Crystal record: Cu4Ga2O7 (P63/mmc)

Cu4Ga2O7 was modelled from Zn4Ga2O7 (P63/mmc; itself made from Zn4In2O7 by substitution) by replacing Zn by Cu.

The geometry is from PBEsol (Quantum ESPRESSO, 50 Ry cutoff) under symmetry constraints. Single-point runs followed with PBE+D4+U (VASP; U = 7 eV on Cu d, U = 7.5 eV on Zn d) and r2SCAN (VASP). Values from the machine-learned potential SevenNet-l3i5 follow a separate relaxation.

Computing times, on virtual CPUs of a shared server
Method | k-points | One run
PBEsol (Quantum ESPRESSO) | 11×11×1 | 5.7 min on 16 CPUs
PBE+D4+U (VASP) | 11×11×1 | not given
r2SCAN (VASP) | 11×11×1 | not given
SevenNet-l3i5 | n/a | 1.7 s on 1 CPU
One run is the wall time to compute the 26-atom cell from scratch, at fixed geometry with those k-points, plus any analysis of its bands, orbitals and charges, which differs between methods.

The density of states is a broadened average over interpolated bands, and can be 20% or more from the value at the Fermi level itself. PBEsol often misses the gap of magnetic compounds like this one. The spins were started parallel, and another order may lie lower.

The crystal is hexagonal, P63/mmc (No. 194), with a = 3.142 Å, c = 32.998 Å. Its sites are O 4e (0, 0, 0.1093), 4f (1/3, 2/3, 0.0291), 4f (1/3, 2/3, 0.1885), 2b (0, 0, 1/4); Cu 4f (1/3, 2/3, 0.0882), 4e (0, 0, 0.1675); Ga 2a (0, 0, 0), 2c (1/3, 2/3, 1/4).

At 0 K, SevenNet-l3i5 finds a vibration that is very soft or unstable.

Method | Formation energy (eV/atom) | Spin moment per atom (μB) | Volume per atom (Å³) | Density of states within 0.4 eV of E_F (states/eV per atom)
PBEsol | −0.961 | 0.22 | 10.85 | 0.67
PBE+D4+U | n/a | 0.31 | n/a | 0.43
SevenNet-l3i5 | −0.917 | n/a | 11.35 | n/a
r2SCAN | n/a | 0.31 | n/a | 0.50

It has no band gap in PBEsol, and the states at the Fermi level are mainly Cu d and O p.